Relaxed structures: BiTeCl

In a sheet of BiTeCl, every Bi atom was replaced by Sc, As, Y or Sb. Each began in the structure of BiTeCl, and the atoms and the in-plane lattice relaxed within its symmetry.

A sheet of BiTeCl, relaxed in r2SCAN (VASP):
3
Lattice="4.2827 0 0 -2.1413 3.7089 0 0 0 16.4611" pbc="T T F"
Cl 0 0 6.565
Bi 0 2.473 8.168
Te 2.141 1.236 9.923

A sheet of BiTeCl, relaxed in LDA (VASP):
3
Lattice="4.192 0 0 -2.096 3.6303 0 0 0 16.4611" pbc="T T F"
Cl 0 0 6.577
Bi 0 2.42 8.152
Te 2.096 1.21 9.927

A sheet of ScTeCl, relaxed in r2SCAN (VASP):
3
Lattice="3.9436 0 0 -1.9718 3.4153 0 0 0 16.0905" pbc="T T F"
Cl 0 0 6.485
Sc 0 2.277 7.958
Te 1.972 1.138 9.621

A sheet of ScTeCl, relaxed in LDA (VASP):
3
Lattice="3.8141 0 0 -1.9071 3.3031 0 0 0 16.0905" pbc="T T F"
Cl 0 0 6.499
Sc 0 2.202 7.937
Te 1.907 1.101 9.627

A sheet of AsTeCl, relaxed in r2SCAN (VASP):
3
Lattice="3.9071 0 0 -1.9536 3.3837 0 0 0 15.9022" pbc="T T F"
Cl 0 0 6.371
As 0 2.256 7.903
Te 1.954 1.128 9.511

A sheet of AsTeCl, relaxed in LDA (VASP):
3
Lattice="3.8315 0 0 -1.9157 3.3182 0 0 0 15.9022" pbc="T T F"
Cl 0 0 6.391
As 0 2.212 7.886
Te 1.916 1.106 9.508

A sheet of YTeCl, relaxed in r2SCAN (VASP):
3
Lattice="4.2216 0 0 -2.1108 3.656 0 0 0 16.2674" pbc="T T F"
Cl 0 0 6.531
Y 0 2.437 8.058
Te 2.111 1.219 9.735

A sheet of YTeCl, relaxed in PBEsol (GPAW):
3
Lattice="4.1329 0 0 -2.0665 3.5792 0 0 0 16.2674" pbc="T T F"
Cl 0 0 6.532
Y 0 2.386 8.045
Te 2.066 1.193 9.748

A sheet of YTeCl, relaxed in LDA (VASP):
3
Lattice="4.0958 0 0 -2.0479 3.5471 0 0 0 16.2674" pbc="T T F"
Cl 0 0 6.547
Y 0 2.365 8.037
Te 2.048 1.182 9.74

A sheet of SbTeCl, relaxed in r2SCAN (VASP):
3
Lattice="4.1747 0 0 -2.0873 3.6154 0 0 0 16.1076" pbc="T T F"
Cl 0 0 6.402
Sb 0 2.41 7.978
Te 2.087 1.205 9.708

A sheet of SbTeCl, relaxed in PBEsol (GPAW):
3
Lattice="4.1097 0 0 -2.0549 3.5591 0 0 0 16.1076" pbc="T T F"
Cl 0 0 6.402
Sb 0 2.373 7.973
Te 2.055 1.186 9.713

A sheet of SbTeCl, relaxed in LDA (VASP):
3
Lattice="4.0898 0 0 -2.0449 3.5419 0 0 0 16.1076" pbc="T T F"
Cl 0 0 6.416
Sb 0 2.361 7.965
Te 2.045 1.181 9.708

A sheet of YTeCl, held on the lattice of BiTeCl, relaxed in r2SCAN (VASP):
3
Lattice="4.2826 0 0 -2.1413 3.7088 0 0 0 16.4611" pbc="T T F"
Cl 0 0 6.669
Y 0 2.473 8.172
Te 2.141 1.236 9.816

A sheet of YTeCl, held on the lattice of BiTeCl, relaxed in PBEsol (GPAW):
3
Lattice="4.2189 0 0 -2.1094 3.6536 0 0 0 16.4611" pbc="T T F"
Cl 0 0 6.682
Y 0 2.436 8.159
Te 2.109 1.218 9.815

A sheet of YTeCl, held on the lattice of BiTeCl, relaxed in LDA (VASP):
3
Lattice="4.1922 0 0 -2.0961 3.6305 0 0 0 16.4611" pbc="T T F"
Cl 0 0 6.705
Y 0 2.42 8.151
Te 2.096 1.21 9.801
